Relaxed structures: Mn5Fe2Ni3

Films of Mn5Fe2Ni3 with (110) faces were cut to different thicknesses. Each has the bulk's composition, and bare surfaces. Indices refer to the conventional cell of the ordered crystal (P2/m). On the cubic axes of the simpler crystal in which Fe and Ni aren't told apart, (110) is of the type {532}. The in-plane lattice was held at the bulk's, and all atoms relaxed.

The (110) surface of Mn5Fe2Ni3 (Cmmm), 4.6 Å film, spin-polarized, relaxed in PBEsol (doubtful):
20
Lattice="10.114 0.0021 0 -0.786 4.8407 0 0 0 17.1595" pbc="T T F"
Mn 7.363 4.456 6.537
Ni 7.746 2.014 6.915
Mn 3.506 3.926 6.9
Mn -0.357 3.291 7.313
Fe 4.061 1.443 7.405
Ni -0.09 0.83 7.582
Mn 5.749 2.806 7.802
Fe 6.224 0.222 7.904
Mn 1.933 2.085 8.114
Ni 1.516 4.498 8.291
Ni 7.813 3.762 8.868
Mn 8.182 1.334 9.046
Fe 3.891 3.198 9.255
Mn 4.366 0.613 9.357
Ni 0.091 2.588 9.577
Mn 0.357 0.127 9.846
Fe 6.054 1.976 9.754
Ni 2.369 1.405 10.245
Mn 5.822 4.334 10.26
Mn 1.965 3.805 10.623

The (110) surface of Mn5Fe2Ni3 (Cmmm), 4.6 Å film, spin-polarized, relaxed in r2SCAN (doubtful):
20
Lattice="10.4671 0.0193 0 -0.8053 4.9395 0 0 0 17.1595" pbc="T T F"
Mn 7.774 4.698 6.346
Ni 8.08 2.144 6.727
Mn 3.481 3.958 6.994
Fe 4.25 1.51 7.264
Mn -0.316 3.365 7.295
Ni -0.065 0.842 7.53
Mn 6.071 3.16 7.648
Fe 6.391 0.658 7.861
Mn 1.905 2.067 8.22
Ni 1.545 4.567 8.421
Ni 8.123 3.88 8.739
Mn 8.569 1.441 8.939
Fe 4.083 2.849 9.299
Mn 4.402 0.348 9.511
Ni 0.072 2.646 9.63
Mn 0.323 0.123 9.864
Fe 6.224 1.997 9.895
Mn 6.187 4.489 10.165
Ni 2.393 1.363 10.432
Mn 1.894 3.749 10.814

The (110) surface of Mn5Fe2Ni3 (Cmmm), 6.9 Å film, spin-polarized, relaxed in PBEsol (doubtful):
30
Lattice="10.114 0.0021 0 -0.786 4.8407 0 0 0 19.4727" pbc="T T F"
Mn 7.324 4.489 6.51
Ni 7.751 2.079 6.779
Mn 3.562 3.898 6.951
Fe 4.032 1.481 7.316
Mn -0.332 3.307 7.306
Ni -0.069 0.854 7.519
Fe 6.204 0.262 7.928
Mn 5.801 2.75 7.914
Mn 1.926 2.064 8.235
Ni 1.579 4.487 8.328
Mn 8.158 1.347 8.87
Ni 7.811 3.764 8.852
Mn 4.329 0.745 9.343
Fe 3.9 3.188 9.312
Mn 0.394 0.143 9.736
Ni 0.001 2.563 9.736
Mn 5.786 4.383 10.13
Fe 6.215 1.94 10.161
Ni 2.304 1.364 10.621
Mn 1.957 3.781 10.603
Ni 8.536 0.641 11.145
Mn 8.189 3.064 11.238
Fe 4.697 0.025 11.544
Mn 4.314 2.379 11.559
Ni 0.07 4.272 11.954
Mn 0.333 1.819 12.167
Fe 6.083 3.647 12.157
Mn 6.553 1.231 12.521
Ni 2.364 3.049 12.694
Mn 2.791 0.639 12.963

The (110) surface of Mn5Fe2Ni3 (Cmmm), 6.9 Å film, spin-polarized, relaxed in r2SCAN (doubtful):
30
Lattice="10.4671 0.0193 0 -0.8053 4.9395 0 0 0 19.4727" pbc="T T F"
Mn 7.748 4.489 6.394
Ni 7.996 1.93 6.665
Mn 3.28 4.144 6.757
Fe 4.318 1.738 7.034
Mn -0.342 3.314 7.286
Ni -0.095 0.818 7.472
Fe 6.317 0.34 7.605
Mn 6.226 2.821 8.034
Mn 1.939 2.078 8.208
Ni 1.528 4.594 8.307
Ni 8.175 3.882 8.836
Mn 8.47 1.396 8.882
Fe 4.037 3.243 8.986
Mn 4.403 0.775 9.302
Mn 0.408 0.146 9.736
Ni 0.005 2.616 9.736
Mn 6.074 4.477 10.171
Fe 6.44 2.008 10.487
Ni 2.302 1.369 10.637
Mn 2.007 3.855 10.591
Ni 8.949 0.657 11.165
Mn 8.538 3.173 11.265
Mn 4.251 2.43 11.438
Fe 4.16 4.911 11.868
Ni 0.105 4.415 12.001
Mn 0.352 1.918 12.187
Fe 6.159 3.513 12.439
Mn 7.197 1.108 12.716
Ni 2.481 3.322 12.807
Mn 2.729 0.763 13.079

The (110) surface of Mn5Fe2Ni3 (Cmmm), 9.3 Å film, spin-polarized, relaxed in PBEsol (doubtful):
40
Lattice="10.114 0.0021 0 -0.786 4.8407 0 0 0 21.7859" pbc="T T F"
Mn 7.3 4.51 6.511
Ni 7.768 2.096 6.767
Mn 3.595 3.915 6.945
Fe 4.031 1.471 7.329
Mn -0.33 3.337 7.296
Ni -0.078 0.883 7.515
Mn 5.805 2.737 7.895
Fe 6.218 0.261 8.009
Mn 1.933 2.076 8.218
Ni 1.601 4.492 8.341
Ni 7.795 3.797 8.825
Mn 8.15 1.365 8.872
Fe 3.897 3.207 9.303
Mn 4.348 0.752 9.357
Mn 0.41 0.153 9.722
Ni 0.015 2.584 9.714
Fe 6.212 1.954 10.171
Mn 5.792 4.347 10.229
Ni 2.34 1.351 10.603
Mn 1.968 3.757 10.644
Mn 8.148 3.08 11.142
Ni 8.561 0.645 11.183
Fe 4.69 0.042 11.615
Mn 4.323 2.49 11.556
Mn 0.377 1.841 12.063
Ni -0.014 4.251 12.072
Mn 6.554 1.244 12.428
Fe 6.218 3.63 12.483
Mn 2.751 0.631 12.914
Ni 2.321 3.04 12.961
Ni 8.514 2.345 13.445
Mn 8.182 4.761 13.568
Fe 4.684 1.735 13.777
Mn 4.31 4.1 13.891
Ni 0.866 1.112 14.271
Fe 6.87 0.525 14.457
Mn 0.331 3.497 14.49
Mn 6.521 2.922 14.841
Ni 2.348 4.741 15.019
Mn 2.815 2.327 15.275

The (110) surface of Mn5Fe2Ni3 (Cmmm), 9.3 Å film, spin-polarized, relaxed in r2SCAN (doubtful):
40
Lattice="10.4671 0.0193 0 -0.8053 4.9395 0 0 0 21.7859" pbc="T T F"
Mn 7.734 4.472 6.341
Ni 7.994 1.903 6.618
Mn 3.228 4.188 6.736
Fe 4.315 1.801 6.931
Mn -0.357 3.278 7.239
Ni -0.087 0.774 7.451
Fe 6.3 0.328 7.57
Mn 6.225 2.822 7.962
Mn 1.955 2.077 8.181
Ni 1.469 4.566 8.3
Mn 8.456 1.359 8.84
Ni 8.179 3.87 8.787
Fe 4.048 3.28 8.975
Mn 4.329 0.799 9.153
Mn 0.404 0.156 9.747
Ni 0.001 2.627 9.684
Mn 6.103 4.378 10.197
Fe 6.357 1.845 10.3
Ni 2.381 1.385 10.593
Mn 2.016 3.846 10.606
Ni 8.905 0.671 11.193
Mn 8.465 3.15 11.18
Fe 4.928 0.211 11.486
Mn 4.378 2.618 11.589
Mn 0.415 1.881 12.039
Ni 0.012 4.349 12.102
Mn 6.956 1.257 12.633
Fe 6.432 3.715 12.811
Mn 2.829 0.697 12.946
Ni 2.301 3.126 12.999
Ni 9.011 2.43 13.486
Mn 8.525 4.918 13.605
Mn 4.255 4.173 13.824
Fe 4.985 1.728 14.216
Ni 0.905 1.263 14.335
Mn 0.37 3.698 14.547
Fe 6.97 0.255 14.855
Mn 7.252 2.807 15.05
Ni 3.292 0.153 15.168
Mn 2.746 2.523 15.445
